Orthorhombic V6Cr3Mo from first principles

This crystal was built from V3Cr2 (I4/mmm) by replacing 25% of the Cr by Mo in an ordered pattern.

Our DFT code relaxed the cell in r2SCAN, with our DFT code's soft PAW datasets, plane waves to 500 eV, Gaussian smearing of 0.1 eV. A copy was also relaxed with PBEsol (our DFT code) and the machine-learned potential PET-OMat-S.

Computing times, on virtual CPUs of a shared AMD EPYC server
Method | k-points | One run
r2SCAN (our DFT code) | 8×8×8 | 2.7 min on 1 CPU
PBEsol (our DFT code) | 8×8×8 | 1.8 min on 1 CPU
MS2 (VASP) | 8×8×8 | not given
PET-OMat-S | n/a | under 1 s on 1 CPU
One run is the wall time to compute the 10-atom cell from scratch, at fixed geometry with those k-points, plus any analysis of its bands, orbitals and charges, which differs between methods.

The properties listed below are for a state with no moment on Cr. The density of states is a broadened average over interpolated bands, and can be 20% or more from the value at the Fermi level itself.

The crystal is orthorhombic (Amm2). Its primitive cell in fractional coordinates:
a, b, c = 4.167, 4.175, 7.655 Å; α, β, γ = 74.17°, 90°, 90°
V 0 0.9973 0.0054
V 0.5 0.4971 0.0057
V 0 0.8057 0.3887
V 0.5 0.304 0.392
V 0.5 0.6986 0.6027
V 0 0.1987 0.6026
Mo 0 0.6001 0.7998
Cr 0.5 0.1003 0.7993
Cr 0.5 0.8999 0.2001
Cr 0 0.3981 0.2037

Property | r2SCAN | PBEsol | PET-OMat-S
Formation energy (eV/atom) | 0.014 | −0.068 | −0.062
Volume per atom (Å³) | 12.81 | 12.55 | 13.03
Bulk modulus (GPa) | n/a | 228 | 200
Density of states within 0.4 eV of E_F (states/eV per atom) | 1.14 | 1.14 | n/a

It has no band gap in r2SCAN, and the states at the Fermi level are mainly V d and Cr d.

At 0 K, r2SCAN finds no imaginary vibration at the zone centre. Its r2SCAN energy of mixing from V3Cr2 and V3Mo2 in the I4/mmm structure is +17 meV/atom.